Relaxed structures: TaRu2Al

Shear strain was applied to TaRu2Al between [100] and [001]. The strain is the decrease of the right angle between them, in hundredths of a radian. Only the atoms relaxed in the strained cells.

TaRu2Al (P4/mmm), relaxed in r2SCAN (VASP):
{"group": "P4/mmm", "cell": {"a": 3.102, "c": 6.064}, "sites": [["Al", "1b", 0, 0, 0.5], ["Ru", "2h", 0.5, 0.5, 0.2544], ["Ta", "1a", 0, 0, 0]]}

TaRu2Al (P4/mmm), relaxed in LAK (VASP):
{"group": "P4/mmm", "cell": {"a": 3.136, "c": 6.124}, "sites": [["Al", "1b", 0, 0, 0.5], ["Ru", "2h", 0.5, 0.5, 0.2541], ["Ta", "1a", 0, 0, 0]]}

TaRu2Al (P4/mmm), +0.75% shear strain between [100] and [001], relaxed in r2SCAN (VASP):
{"group": "P2/m", "cell": {"a": 3.102, "b": 3.102, "c": 6.064, "beta": 90.43}, "sites": [["Al", "1c", 0, 0, 0.5], ["Ru", "2n", 0.4997, 0.5, 0.7456], ["Ta", "1a", 0, 0, 0]]}

TaRu2Al (P4/mmm), +0.75% shear strain between [100] and [001], relaxed in PBEsol (VASP):
{"group": "P2/m", "cell": {"a": 3.086, "b": 3.086, "c": 6.04, "beta": 90.43}, "sites": [["Al", "1c", 0, 0, 0.5], ["Ru", "2n", 0.4997, 0.5, 0.7451], ["Ta", "1a", 0, 0, 0]]}

TaRu2Al (P4/mmm), +1.5% shear strain between [100] and [001], relaxed in r2SCAN (VASP):
{"group": "P2/m", "cell": {"a": 3.102, "b": 3.102, "c": 6.064, "beta": 90.86}, "sites": [["Al", "1c", 0, 0, 0.5], ["Ru", "2n", 0.4994, 0.5, 0.7456], ["Ta", "1a", 0, 0, 0]]}

TaRu2Al (P4/mmm), +1.5% shear strain between [100] and [001], relaxed in PBEsol (VASP):
{"group": "P2/m", "cell": {"a": 3.086, "b": 3.086, "c": 6.041, "beta": 90.86}, "sites": [["Al", "1c", 0, 0, 0.5], ["Ru", "2n", 0.4995, 0.5, 0.7451], ["Ta", "1a", 0, 0, 0]]}

TaRu2Al (P4/mmm), +2.25% shear strain between [100] and [001], relaxed in r2SCAN (VASP):
{"group": "P2/m", "cell": {"a": 3.102, "b": 3.102, "c": 6.064, "beta": 91.29}, "sites": [["Al", "1c", 0, 0, 0.5], ["Ru", "2n", 0.4992, 0.5, 0.7456], ["Ta", "1a", 0, 0, 0]]}

TaRu2Al (P4/mmm), +2.25% shear strain between [100] and [001], relaxed in PBEsol (VASP):
{"group": "P2/m", "cell": {"a": 3.086, "b": 3.086, "c": 6.041, "beta": 91.29}, "sites": [["Al", "1c", 0, 0, 0.5], ["Ru", "2n", 0.4993, 0.5, 0.7451], ["Ta", "1a", 0, 0, 0]]}

TaRu2Al (P4/mmm), +2.25% shear strain between [100] and [001], relaxed in LAK (VASP):
{"group": "P2/m", "cell": {"a": 3.136, "b": 3.135, "c": 6.125, "beta": 91.29}, "sites": [["Al", "1c", 0, 0, 0.5], ["Ru", "2n", 0.499, 0.5, 0.7459], ["Ta", "1a", 0, 0, 0]]}
